Relaxed structures: Mg3CdSn2O8

One point defect at a time was put into Mg3CdSn2O8: O vacancy (next to 1 Cd, 1 Mg and 2 Sn); Cd-on-Mg antisite (6-fold site). The perfect cell has 28 atoms. Its lattice was held, and the atoms relaxed.

Mg3CdSn2O8 (Imm2), relaxed in HSE06:
{"group": "Imm2", "cell": {"a": 6.142, "b": 6.297, "c": 8.767}, "sites": [["Cd", "2a", 0, 0, 0.859], ["Mg", "2b", 0, 0.5, 0.1379], ["Mg", "4c", 0.2494, 0, 0.2493], ["O", "4c", 0.2219, 0.5, 0.5096], ["O", "4c", 0.2296, 0, 0.4981], ["O", "4d", 0, 0.2329, 0.2674], ["O", "4d", 0, 0.283, 0.728], ["Sn", "4d", 0, 0.25, 0.4992]]}

A neutral O vacancy (next to 1 Cd, 1 Mg and 2 Sn) in Mg3CdSn2O8 (Imm2), 28-atom cell, relaxed in HSE06:
27
Lattice="-6.142 0 0 0 -6.2967 0 0 0 8.7673" pbc="T T T"
O -1.662 0 0.038
Mg -0.022 -3.148 1.196
O -3.129 -4.958 1.954
O -3.129 -1.339 1.954
Mg -1.53 0 2.147
Mg -4.614 0 2.312
O -0.007 -4.835 2.351
O -0.007 -1.462 2.351
Cd -3.091 -3.148 3.114
O -1.429 0 4.333
Sn -0.023 -4.728 4.407
Sn -0.023 -1.569 4.407
O -4.737 0 4.377
O -4.801 -3.148 4.457
O -1.382 -3.148 4.469
Mg -3.045 0 5.585
O -6.14 -4.563 6.418
O -6.14 -1.734 6.418
Mg -4.615 -3.148 6.551
Mg -1.523 -3.148 6.592
O -3.069 -4.597 6.673
O -3.069 -1.7 6.673
Cd -5.768 0 7.759
Sn -3.104 -4.754 8.702
O -4.51 -3.148 8.723
Sn -3.104 -1.542 8.702
O -1.724 -3.148 8.757

A neutral O vacancy (next to 1 Cd, 1 Mg and 2 Sn) in Mg3CdSn2O8 (Imm2), 28-atom cell, relaxed in PBEsol:
27
Lattice="-6.1421 0 0 0 -6.3199 0 0 0 8.7805" pbc="T T T"
O -1.643 0 0.039
Mg -0.025 -3.16 1.203
O -3.128 -4.981 1.969
O -3.128 -1.339 1.969
Mg -1.525 0 2.152
O -0.006 -4.857 2.345
O -0.006 -1.463 2.345
Mg -4.621 0 2.314
Cd -3.092 -3.16 3.102
O -1.441 0 4.332
Sn -0.024 -4.746 4.414
Sn -0.024 -1.574 4.414
O -4.727 0 4.383
O -4.787 -3.16 4.467
O -1.399 -3.16 4.482
Mg -3.047 0 5.596
O -6.14 -4.579 6.441
O -6.14 -1.741 6.441
Mg -4.611 -3.16 6.564
Mg -1.526 -3.16 6.608
O -3.071 -4.611 6.673
O -3.071 -1.709 6.673
Cd -5.761 0 7.764
Sn -3.107 -4.772 8.714
O -4.524 -3.16 8.732
Sn -3.107 -1.548 8.714
O -1.719 -3.16 8.768

A neutral O vacancy (next to 1 Cd, 1 Mg and 2 Sn) in Mg3CdSn2O8 (Imm2), 28-atom cell, relaxed in r2SCAN:
27
Lattice="-6.1409 0 0 0 -6.3112 0 0 0 8.7694" pbc="T T T"
O -1.653 0 0.038
Mg -0.025 -3.156 1.194
O -3.128 -4.975 1.96
O -3.128 -1.336 1.96
Mg -1.528 0 2.148
O -0.006 -4.847 2.346
O -0.006 -1.464 2.346
Mg -4.614 0 2.314
Cd -3.091 -3.156 3.108
O -1.435 0 4.328
Sn -0.024 -4.739 4.41
Sn -0.024 -1.572 4.41
O -4.731 0 4.377
O -4.796 -3.156 4.464
O -1.388 -3.156 4.478
Mg -3.044 0 5.582
O 0 -4.573 6.428
O 0 -1.739 6.428
Mg -4.614 -3.156 6.554
Mg -1.525 -3.156 6.596
O -3.07 -4.606 6.665
O -3.07 -1.705 6.665
Cd -5.752 0 7.769
Sn -3.106 -4.767 8.702
O -4.516 -3.156 8.722
Sn -3.106 -1.544 8.702
O -1.722 -3.156 8.757

A neutral Cd-on-Mg antisite (6-fold site) in Mg3CdSn2O8 (Imm2), 28-atom cell, relaxed in HSE06:
28
Lattice="-6.142 0 0 0 -6.2967 0 0 0 8.7673" pbc="T T T"
Sn -3.019 -4.732 0.032
Sn -3.019 -1.565 0.032
O -4.409 -3.148 0.133
O -4.402 0 0.087
O -1.664 0 0.134
Mg -6.123 -3.148 1.24
O -3.061 -4.95 2.025
O -3.061 -1.347 2.025
Mg -4.611 0 2.188
Mg -1.529 0 2.19
O -0.013 -4.847 2.316
O -0.013 -1.45 2.316
Cd -3.088 -3.148 3.113
Sn -0.051 -4.732 4.336
O -4.862 -3.148 4.32
Sn -0.051 -1.564 4.336
O -1.454 0 4.308
O -4.759 0 4.368
O -1.408 -3.148 4.453
Mg -3.055 0 5.573
O -0.117 -4.585 6.334
O -0.117 -1.712 6.334
Cd -4.589 -3.148 6.579
Mg -1.547 -3.148 6.562
O -2.968 -4.69 6.771
O -2.968 -1.607 6.771
Cd -6.123 0 7.567
O -1.621 -3.148 8.763

A neutral Cd-on-Mg antisite (6-fold site) in Mg3CdSn2O8 (Imm2), 28-atom cell, relaxed in PBEsol:
28
Lattice="-6.1421 0 0 0 -6.3199 0 0 0 8.7805" pbc="T T T"
Sn -3.023 -4.749 0.03
Sn -3.023 -1.571 0.03
O -4.421 -3.16 0.132
O -4.419 0 0.093
O -1.651 0 0.136
Mg -6.127 -3.16 1.247
O -3.063 -4.974 2.039
O -3.063 -1.346 2.039
Mg -4.618 0 2.195
Mg -1.526 0 2.197
O -0.015 -4.869 2.312
O -0.015 -1.451 2.312
Cd -3.079 -3.16 3.1
Sn -0.049 -4.749 4.344
O -4.844 -3.16 4.325
Sn -0.049 -1.571 4.344
O -1.463 0 4.313
O -4.747 0 4.368
O -1.421 -3.16 4.469
Mg -3.062 0 5.582
O -0.114 -4.597 6.357
O -0.114 -1.723 6.357
Cd -4.583 -3.16 6.587
Mg -1.551 -3.16 6.579
O -2.965 -4.706 6.771
O -2.965 -1.614 6.771
Cd -6.122 0 7.566
O -1.613 -3.16 8.77

A neutral Cd-on-Mg antisite (6-fold site) in Mg3CdSn2O8 (Imm2), 28-atom cell, relaxed in r2SCAN:
28
Lattice="-6.1409 0 0 0 -6.3112 0 0 0 8.7694" pbc="T T T"
Sn -3.018 -4.743 0.032
Sn -3.018 -1.568 0.032
O -4.411 -3.156 0.137
O -4.405 0 0.094
O -1.658 0 0.139
Mg -6.122 -3.156 1.239
O -3.06 -4.967 2.032
O -3.06 -1.344 2.032
Mg -4.612 0 2.191
Mg -1.527 0 2.192
O -0.014 -4.859 2.31
O -0.014 -1.452 2.31
Cd -3.086 -3.156 3.106
Sn -0.053 -4.743 4.337
O -4.859 -3.156 4.319
Sn -0.053 -1.568 4.337
O -1.46 0 4.306
O -4.753 0 4.365
O -1.415 -3.156 4.462
Mg -3.058 0 5.57
O -0.119 -4.592 6.341
O -0.119 -1.72 6.341
Cd -4.585 -3.156 6.581
Mg -1.549 -3.156 6.566
O -2.964 -4.703 6.767
O -2.964 -1.608 6.767
Cd -6.118 0 7.565
O -1.614 -3.156 8.76
